Relaxed structures: AlCu

In AlCu, one Al atom in 15 (next to 5 Al and 6 Cu) was replaced by Pd or Bi. All runs used one cell of 30 atoms, in which the atoms and the lattice relaxed.

AlCu (C2/m), relaxed in HISS:
{"group": "C2/m", "cell": {"a": 11.995, "b": 4.088, "c": 6.867, "beta": 124.69}, "sites": [["Al", "2d", 0, 0.5, 0.5], ["Al", "4i", 0.121, 0.5, 0.2368], ["Al", "4i", 0.1567, 0, 0.8522], ["Cu", "2a", 0, 0, 0], ["Cu", "4i", 0.1088, 0, 0.4471], ["Cu", "4i", 0.2418, 0.5, 0.7222]]}

Pd substituting for Al (next to 5 Al and 6 Cu) in AlCu (C2/m), 1 in 15, relaxed in r2SCAN:
30
Lattice="-3.914 0 5.593 5.995 -6.1022 0.0229 5.995 6.1022 0.0229" pbc="T T T"
Cu 0.006 0 0
Cu 6.001 2.034 0.023
Al 9.479 -0.133 0.788
Al 3.484 2.167 0.765
Al 3.551 -2.034 0.86
Al 6.541 -4.069 1.343
Al 6.541 0.001 1.343
Al 6.51 4.068 1.372
Cu 2.031 0.02 1.571
Cu 8.027 2.014 1.594
Cu 7.947 -2.034 1.726
Cu 5.563 -2.034 2.441
Cu -0.51 0.005 2.463
Cu 5.485 2.029 2.486
Al 4.033 -3.969 2.948
Al 4.033 -0.099 2.948
Al 4.02 4.068 2.865
Cu 2.429 -2.034 3.076
Cu 2.593 2.012 3.129
Cu 8.588 0.022 3.152
Cu 6.159 0.081 3.989
Cu 0.164 1.953 3.966
Cu 0.056 -2.034 4.057
Al 1.557 -4.049 4.273
Al 1.557 -0.019 4.273
Al 1.412 4.068 4.319
Pd 4.636 -2.034 4.799
Al -1.429 0 4.782
Al 4.566 2.034 4.804
Cu 2.076 -2.034 5.608

Pd substituting for Al (next to 5 Al and 6 Cu) in AlCu (C2/m), 1 in 15, relaxed in PBEsol:
30
Lattice="-3.9024 0 5.5743 5.9832 -6.0902 0.0269 5.9832 6.0902 0.0269" pbc="T T T"
Al 9.469 -0.138 0.786
Al 3.486 2.168 0.759
Al 3.558 -2.03 0.857
Al 6.533 -4.062 1.336
Al 6.533 0.002 1.336
Al 6.502 4.06 1.365
Cu 2.027 0.02 1.578
Cu 8.01 2.01 1.605
Cu 7.937 -2.03 1.721
Cu 5.566 -2.03 2.44
Cu -0.507 0.006 2.46
Cu 5.477 2.024 2.486
Al 4.01 4.06 2.867
Al 4.024 -3.955 2.952
Al 4.024 -0.105 2.952
Cu 2.421 -2.03 3.068
Cu 8.568 0.023 3.144
Cu 2.585 2.007 3.117
Cu 0.169 1.953 3.947
Cu 0.061 -2.03 4.035
Cu 6.152 0.078 3.974
Al 1.547 -4.042 4.27
Al 1.547 -0.018 4.27
Al 1.406 4.06 4.313
Pd 4.621 -2.03 4.781
Al -1.431 -0.003 4.773
Al 4.552 2.033 4.8
Cu 2.08 -2.03 5.591
Cu -3.895 0 5.573
Cu 2.088 2.03 5.6

Pd substituting for Al (next to 5 Al and 6 Cu) in AlCu (C2/m), 1 in 15, relaxed in HISS:
30
Lattice="-3.9084 0 5.6099 6.0074 -6.1373 0.0376 6.0074 6.1373 0.0376" pbc="T T T"
Al 9.491 -0.155 0.791
Al 3.484 2.2 0.753
Al 3.553 -2.046 0.862
Al 6.545 -4.089 1.347
Al 6.545 -0.002 1.347
Al 6.523 4.092 1.379
Cu 2.034 0.028 1.6
Cu 8.041 2.018 1.638
Cu 7.956 -2.046 1.775
Cu 5.562 -2.046 2.462
Cu -0.524 0.005 2.48
Cu 5.483 2.041 2.517
Al 4.032 4.092 2.894
Al 4.046 -3.978 3.003
Al 4.046 -0.113 3.003
Cu 2.446 -2.046 3.087
Cu 2.629 2.021 3.141
Cu 8.636 0.024 3.179
Cu 6.199 0.078 3.993
Cu 0.192 1.968 3.956
Cu 0.07 -2.046 4.064
Al 1.569 -4.075 4.31
Al 1.569 -0.017 4.31
Al 1.413 4.092 4.364
Pd 4.681 -2.046 4.846
Al -1.408 0.001 4.817
Al 4.6 2.045 4.854
Cu 2.106 -2.046 5.629
Cu -3.902 0.001 5.608
Cu 2.106 2.045 5.646

Pd substituting for Al (next to 5 Al and 6 Cu) in AlCu (C2/m), 1 in 15, relaxed in HSE06:
30
Lattice="-3.9274 0 5.6305 6.0276 -6.1506 0.0314 6.0276 6.1506 0.0314" pbc="T T T"
Al 9.52 -0.153 0.784
Al 3.492 2.203 0.753
Al 3.571 -2.05 0.864
Al 6.564 -4.101 1.349
Al 6.564 0.001 1.349
Al 6.542 4.1 1.378
Cu 2.045 0.026 1.597
Cu 8.073 2.024 1.628
Cu 7.986 -2.05 1.759
Cu 5.587 -2.05 2.461
Cu -0.528 0.006 2.484
Cu 5.499 2.044 2.515
Al 4.043 4.1 2.897
Al 4.055 -3.984 3.012
Al 4.055 -0.117 3.012
Cu 2.443 -2.05 3.095
Cu 2.628 2.025 3.149
Cu 8.656 0.025 3.18
Cu 6.212 0.082 4.006
Cu 0.184 1.968 3.975
Cu 0.064 -2.05 4.081
Al 1.571 -4.083 4.322
Al 1.571 -0.017 4.322
Al 1.415 4.1 4.371
Pd 4.696 -2.05 4.847
Al -1.42 -0.003 4.829
Al 4.607 2.053 4.86
Cu 2.112 -2.05 5.643
Cu -3.92 0 5.629
Cu 2.107 2.05 5.661

Bi substituting for Al (next to 5 Al and 6 Cu) in AlCu (C2/m), 1 in 15, relaxed in r2SCAN:
30
Lattice="-4.0127 0 5.7034 6.0721 -6.161 -0.0283 6.0721 6.161 -0.0283" pbc="T T T"
Cu 5.938 -2.054 0.005
Al 9.753 0.199 0.824
Al 3.524 -2.054 0.85
Al 3.681 1.855 0.852
Al 6.582 4.107 1.317
Al 6.547 -4.13 1.358
Al 6.547 0.023 1.358
Cu 2.02 0.002 1.536
Cu 8.092 2.052 1.508
Cu 7.952 -2.054 1.779
Cu 5.579 -2.054 2.436
Cu -0.455 -0.019 2.533
Cu 5.617 2.072 2.505
Al 4.088 4.107 2.743
Al 4.064 -4.115 2.808
Al 4.064 0.008 2.808
Cu 2.416 -2.054 3.09
Cu 8.622 0.017 3.088
Cu 2.55 2.037 3.116
Cu 0.001 -2.054 4.13
Cu 6.173 0.056 4.055
Cu 0.101 1.998 4.083
Al 1.542 -4.096 4.296
Al 1.542 -0.012 4.296
Al 1.681 4.107 4.329
Al -1.528 -0.037 4.81
Al 4.544 2.091 4.782
Bi 4.572 -2.054 4.935
Cu -3.992 0.007 5.689
Cu 2.08 2.046 5.66

Bi substituting for Al (next to 5 Al and 6 Cu) in AlCu (C2/m), 1 in 15, relaxed in PBEsol:
30
Lattice="-4.0017 0 5.6816 6.0598 -6.1573 -0.0251 6.0598 6.1573 -0.0251" pbc="T T T"
Cu 5.92 -2.052 0.01
Al 3.522 -2.052 0.841
Al 9.744 0.22 0.813
Al 3.684 1.833 0.838
Al 6.544 -4.125 1.347
Al 6.544 0.02 1.347
Al 6.579 4.105 1.31
Cu 2.013 0 1.544
Cu 8.073 2.052 1.519
Cu 7.917 -2.052 1.802
Cu 5.557 -2.052 2.44
Cu -0.45 -0.017 2.525
Cu 5.61 2.069 2.499
Al 4.08 4.105 2.71
Al 4.056 -4.11 2.815
Al 4.056 0.005 2.815
Cu 2.418 -2.052 3.082
Cu 8.603 0.018 3.077
Cu 2.544 2.035 3.102
Cu 6.171 0.054 4.029
Cu 0.003 -2.052 4.098
Cu 0.111 1.999 4.054
Al 1.538 -4.09 4.29
Al 1.538 -0.015 4.29
Al 1.671 4.105 4.327
Al -1.534 -0.045 4.793
Al 4.526 2.098 4.768
Bi 4.567 -2.052 4.945
Cu 2.082 2.043 5.641
Cu -3.978 0.009 5.666

Bi substituting for Al (next to 5 Al and 6 Cu) in AlCu (C2/m), 1 in 15, relaxed in HISS:
30
Lattice="-4.0068 0 5.7136 6.0886 -6.1935 -0.0105 6.0886 6.1935 -0.0105" pbc="T T T"
Cu 5.97 -2.064 0.015
Al 9.779 0.215 0.836
Al 3.691 1.849 0.846
Al 3.529 -2.064 0.852
Al 6.613 4.129 1.335
Al 6.556 -4.151 1.368
Al 6.556 0.022 1.368
Cu 2.022 0.006 1.568
Cu 8.111 2.059 1.557
Cu 7.964 -2.064 1.817
Cu 5.573 -2.064 2.46
Cu -0.468 -0.015 2.548
Cu 5.621 2.079 2.538
Al 4.112 4.129 2.744
Al 4.077 -4.136 2.841
Al 4.077 0.007 2.841
Cu 2.458 -2.064 3.116
Cu 8.67 0.013 3.118
Cu 2.582 2.052 3.129
Cu 0.019 -2.064 4.131
Cu 6.21 0.039 4.068
Cu 0.121 2.026 4.079
Al 1.548 -4.12 4.337
Al 1.548 -0.009 4.337
Al 1.734 4.129 4.372
Al -1.517 -0.049 4.838
Al 4.572 2.114 4.827
Bi 4.621 -2.064 4.978
Cu -3.987 0.009 5.701
Cu 2.102 2.056 5.691

Bi substituting for Al (next to 5 Al and 6 Cu) in AlCu (C2/m), 1 in 15, relaxed in HSE06:
30
Lattice="-4.0252 0 5.7337 6.1085 -6.2141 -0.0161 6.1085 6.2141 -0.0161" pbc="T T T"
Cu 5.98 -2.071 0.013
Al 9.814 0.22 0.831
Al 3.706 1.851 0.847
Al 3.539 -2.071 0.85
Al 6.631 4.143 1.329
Al 6.581 -4.164 1.367
Al 6.581 0.021 1.367
Cu 8.138 2.067 1.548
Cu 2.03 0.004 1.565
Cu 7.982 -2.071 1.828
Cu 5.587 -2.071 2.463
Cu 5.644 2.088 2.537
Cu -0.465 -0.017 2.553
Al 4.121 4.143 2.745
Al 4.089 -4.15 2.846
Al 4.089 0.007 2.846
Cu 2.455 -2.071 3.118
Cu 8.691 0.015 3.121
Cu 2.582 2.057 3.137
Cu 0.011 -2.071 4.145
Cu 6.227 0.047 4.078
Cu 0.118 2.024 4.094
Al 1.557 -4.131 4.346
Al 1.557 -0.012 4.346
Al 1.725 4.143 4.384
Al -1.527 -0.046 4.848
Al 4.581 2.118 4.832
Bi 4.627 -2.071 4.996
Cu -4.002 0.01 5.72
Cu 2.106 2.061 5.704
